Crystal record: AgCoZnGa (F-43m)

This crystal was modelled from IrCoZnGa (F-43m) by replacing Ir by Ag.

How was it computed?
r2SCAN: meta-GGA DFT (our DFT code), gave the structure
HSE06: hybrid DFT (our DFT code), relaxed for itself
PBEsol: plane-wave DFT (our DFT code), relaxed for itself
PBEsol+SOC: plane-wave DFT (VASP), at the r2SCAN geometry

Computing times, on virtual CPUs of a shared AMD EPYC server
Method | k-points | One run
r2SCAN (our DFT code) | 11×11×11 | 61 s on 1 CPU
r2SCAN (GPAW) | 11×11×11 | not given
PBEsol (our DFT code) | 11×11×11 | 45 s on 1 CPU
PBEsol+SOC (VASP) | 11×11×11 | not given
MS-PBEl (VASP) | 11×11×11 | not given
HSE03 (our DFT code) | 9×9×9 | 46 s on 8 CPUs
HSE06 (our DFT code) | 9×9×9 | 47 s on 8 CPUs
PBEsol+DMFT (w2dynamics) | 18×18×18 | not given
One run is the wall time to compute the 4-atom cell from scratch, at fixed geometry with those k-points, plus any analysis of its bands, orbitals and charges, which differs between methods. DMFT's k-points and times are for primitive cells, which can have fewer atoms, and one run covers its bands and all the iterations of its loop.

r2SCAN tends to overstate a metal's moments. HSE06 tends to make a metal's bands too wide and its moments too large, so a GGA is often nearer to measurement. The density of states is a broadened average over interpolated bands, and can be 20% or more from the value at the Fermi level itself. Bulk AgCoZnGa was computed with parallel spins. At its relaxed geometry under PBEsol, one antiparallel start ends within 15 meV per magnetic atom, so the true order is left open. That test may not hold for r2SCAN, which finds much larger moments.

What does the calculation predict?
Property | r2SCAN | HSE06 | PBEsol | PBEsol+SOC
Formation energy (eV/atom) | 0.058 | −0.091 | 0.011 | n/a
Spin moment per atom (μB) | 0.38 | 0.44 | 0.13 | 0.15
Volume per atom (Å³) | 14.07 | 14.77 | 13.45 | n/a
Bulk modulus (GPa) | n/a | n/a | 144 | n/a
Density of states at E_F (states/eV per atom) | 0.25 | 0.20 | 0.62 | 0.64
Shear modulus (GPa) | n/a | n/a | 24 | n/a

It has no band gap in r2SCAN. It has none in HSE03 or HSE06 either. Dynamical mean-field theory (PBEsol+DMFT in w2dynamics; U = 7.3 eV and J = 0.88 eV on Co d) describes the paramagnet at 600 K. Such results depend on U and J. The paramagnet is a Fermi liquid. It has a mass enhancement of 1.8 and no large unscreened d moment.

What is known of its stability?
At 0 K, PBEsol finds no imaginary vibration at the zone centre. In r2SCAN it is unstable against its elements.

Where are the atoms?
The crystal is cubic, F-43m (No. 216), with a = 6.083 Å. Its sites are Co 4a (0, 0, 0); Zn 4c (1/4, 1/4, 1/4); Ga 4d (1/4, 1/4, 3/4); Ag 4b (0, 0, 1/2).